Relaxed structures: GaAl2As3

In GaAl2As3, every As atom was replaced by P or Sb. Each began in the structure of GaAl2As3, and the atoms and the lattice relaxed within its symmetry.

GaAl2As3 (Immm), relaxed in PBEsol (our DFT code):
{"group": "Immm", "cell": {"a": 3.741, "b": 5.245, "c": 11.205}, "sites": [["Al", "4j", 0, 0.5, 0.1654], ["As", "2c", 0, 0, 0.5], ["As", "4i", 0, 0, 0.1713], ["Ga", "2b", 0, 0.5, 0.5]]}

GaAl2As3 (Immm), relaxed in HSE06 (our DFT code):
{"group": "Immm", "cell": {"a": 3.734, "b": 5.254, "c": 11.276}, "sites": [["Al", "4j", 0, 0.5, 0.1653], ["As", "2c", 0, 0, 0.5], ["As", "4i", 0, 0, 0.1719], ["Ga", "2b", 0, 0.5, 0.5]]}

GaAl2P3 (Immm), relaxed in HSE06 (our DFT code):
{"group": "Immm", "cell": {"a": 3.584, "b": 5.041, "c": 10.788}, "sites": [["Al", "4j", 0, 0.5, 0.1655], ["Ga", "2b", 0, 0.5, 0.5], ["P", "2c", 0, 0, 0.5], ["P", "4i", 0, 0, 0.1711]]}

GaAl2Sb3 (Immm), relaxed in r2SCAN (our DFT code):
{"group": "Immm", "cell": {"a": 3.3, "b": 5.68, "c": 14.776}, "sites": [["Al", "4j", 0, 0.5, 0.1656], ["Ga", "2b", 0, 0.5, 0.5], ["Sb", "2c", 0, 0, 0.5], ["Sb", "4i", 0, 0, 0.1707]]}

GaAl2Sb3 (Immm), relaxed in PBEsol (our DFT code):
{"group": "Immm", "cell": {"a": 3.22, "b": 5.641, "c": 14.878}, "sites": [["Al", "4j", 0, 0.5, 0.166], ["Ga", "2b", 0, 0.5, 0.5], ["Sb", "2c", 0, 0, 0.5], ["Sb", "4i", 0, 0, 0.1696]]}

GaAl2Sb3 (Immm), relaxed in HSE06 (our DFT code):
{"group": "Immm", "cell": {"a": 3.219, "b": 5.655, "c": 15.038}, "sites": [["Al", "4j", 0, 0.5, 0.1661], ["Ga", "2b", 0, 0.5, 0.5], ["Sb", "2c", 0, 0, 0.5], ["Sb", "4i", 0, 0, 0.17]]}

GaAl2Sb3 (Immm), relaxed in LDA (CP2K):
{"group": "Immm", "cell": {"a": 3.24, "b": 5.605, "c": 14.683}, "sites": [["Al", "4j", 0, 0.5, 0.1655], ["Ga", "2b", 0, 0.5, 0.5], ["Sb", "2c", 0, 0, 0.5], ["Sb", "4i", 0, 0, 0.1705]]}

GaAl2P3 (Immm), held on the lattice of GaAl2As3, relaxed in HSE06 (our DFT code):
{"group": "Immm", "cell": {"a": 3.734, "b": 5.254, "c": 11.274}, "sites": [["Al", "4j", 0, 0.5, 0.1666], ["Ga", "2b", 0, 0.5, 0.5], ["P", "2c", 0, 0, 0.5], ["P", "4i", 0, 0, 0.1739]]}
